SrPtH4 (Immm)

SrPtH4 was derived from CaPtH4 (Immm) by replacing Ca by Sr.

VASP relaxed the cell in r2SCAN, with PBE PAW potentials (H, Sr_sv, Pt), a 520 eV cutoff, Gaussian smearing of 0.1 eV. That geometry also served for the hybrid HSE06 (VASP).

Computing times, on virtual CPUs of a shared Intel Xeon server
Method | k-points | One run
r2SCAN (VASP) | 11×11×11 | not given
r2SCAN (GPAW) | 11×11×11 | 3 min on 8 CPUs
MS2 (VASP) | 11×11×11 | not given
OFR2 (VASP) | 11×11×11 | not given
HSE06 (VASP) | 10×10×10 | not given
RPA@r2SCAN (VASP) | n/a | not given
One run is the wall time to compute the 6-atom cell from scratch, at fixed geometry with those k-points, plus any analysis of its bands, orbitals and charges, which differs between methods. HSE06 (VASP) takes its exact exchange from every second k-point along each axis. The RPA's time for a cell covers about twenty starts of its program, on the primitive cell and several k-meshes, which count as one run.

Spin-orbit coupling is left out of the gap, though the crystal holds Pt. A mobility here is the drift mobility that phonons alone allow, with no impurities, defects or alloy disorder; a Hall mobility can be 0.6 to 2 times that. It is from the Boltzmann equation at the r2SCAN geometry, with bands fitted to a separate HSE06 run and spin–orbit coupling added. The phonons and couplings are PBEsol's, as the program for them takes no meta-GGA. The phonons are adjusted to match the speeds of sound and zone-centre vibrations of r2SCAN (VASP), and PBEsol's permittivity is lowered by a rule tuned to measured ones. In tests with r2SCAN the mobility was 0.7 to 1.2 times the highest measured one for the purest crystals (Si, Ge, GaAs and InP). Across 33 crystals this ratio was typically 1.3, as it was with PBEsol, and between 0.8 and 5 in four cases out of five. A change of under about 10% can be numerical.

The crystal is orthorhombic (Immm). Its primitive cell in POSCAR format:
SrPtH4
1.0
-2.1199 2.4669 3.5372
2.1199 -2.4669 3.5372
2.1199 2.4669 -3.5372
H Sr Pt
4 1 1
Direct
0.5784 0.3393 0.2392
0.4216 0.6607 0.7608
0.1001 0.3393 0.7608
0.8999 0.6607 0.2392
0 0 0
0.5 0.5 0

At 0 K, r2SCAN finds no imaginary vibration at the zone centre, though the machine-learned potential SevenNet-0 finds it unstable, with imaginary vibration at the zone centre (down to 109i cm⁻¹). The RPA's numerical error is about 5 meV per atom in a crystal with a clear gap and 15 in one without, or at times three times that, so it doesn't resolve smaller differences. In RPA@r2SCAN (VASP), at the r2SCAN geometry, this crystal's formation energy from the elements is −0.531 eV/atom.

Property | r2SCAN | HSE06
Band gap (eV) | 2.02 | 2.45
Formation energy (eV/atom) | −0.618 | n/a
Volume per atom (Å³) | 12.33 | n/a
Electron mobility at 300 K (mean over directions), in cm²/(V s) | 81.9 | n/a

In r2SCAN the gap is indirect; the valence edge is mainly H s and Pt p; the conduction edge is mainly Pt p and Sr d. PBEsol in the program Quantum ESPRESSO disagrees on the band gap, giving 1.25 eV. Local-orbital PBEsol in the program SIESTA disagrees on the band gap, giving 1.26 eV.